Tetragonal PbCrO2 from first principles

PbCrO2 was derived from SrCrO2 (P4/mmm) by replacing Sr by Pb.

How was it computed?
The geometry is from PBE (VASP, 520 eV cutoff) under symmetry constraints. Single-point runs followed with local-orbital PBEsol+U (SIESTA; U = 3 eV on Cr 3d). Values from the machine-learned potential PET-OMat-S follow a separate relaxation.

Computing times, on virtual CPUs of a shared server
Method | k-points | One run
PBE (VASP) | 9×9×9 | not given
PBEsol+U (SIESTA) | 9×9×9 | 2.8 min on 4 CPUs
PET-OMat-S | n/a | under 1 s on 1 CPU
One run is the wall time to compute the 8-atom cell from scratch, at fixed geometry with those k-points, plus any analysis of its bands, orbitals and charges, which differs between methods.

A machine-learned potential finds that this structure, once disturbed, distorts and gains at least 126 meV per atom. Spin-orbit coupling is left out of the properties listed below, though the crystal holds Pb. Bulk PbCrO2 was computed with one antiparallel order, which can lower its symmetry. At its relaxed geometry under PBE, the parallel order ends about 210 meV per magnetic atom higher, and no other order was tried.

What does the calculation predict?
Property | Method and value
Band gap (eV) | PBE gives 0.00, PBEsol+U gives 0.90
Formation energy (eV/atom) | PBE gives −1.201
Volume per atom (Å³) | PBE gives 14.48, PET-OMat-S gives 14.99
Bulk modulus (GPa) | PET-OMat-S gives 108

It has no band gap in PBE.

What is known of its stability?
At 0 K, PET-OMat-S finds it unstable, with imaginary vibration at the zone centre (down to 239i cm⁻¹).

Where are the atoms?
{"space_group": "P4/mmm (No. 123)", "abc_angstrom": [3.958, 3.958, 3.696], "angles": [90, 90, 90], "sites": [["O", "2f", 0, 0.5, 0], ["Cr", "1a", 0, 0, 0], ["Pb", "1d", 0.5, 0.5, 0.5]]}

Cr has 4 O at 1.98 Å; Pb has 8 O at 2.71 Å.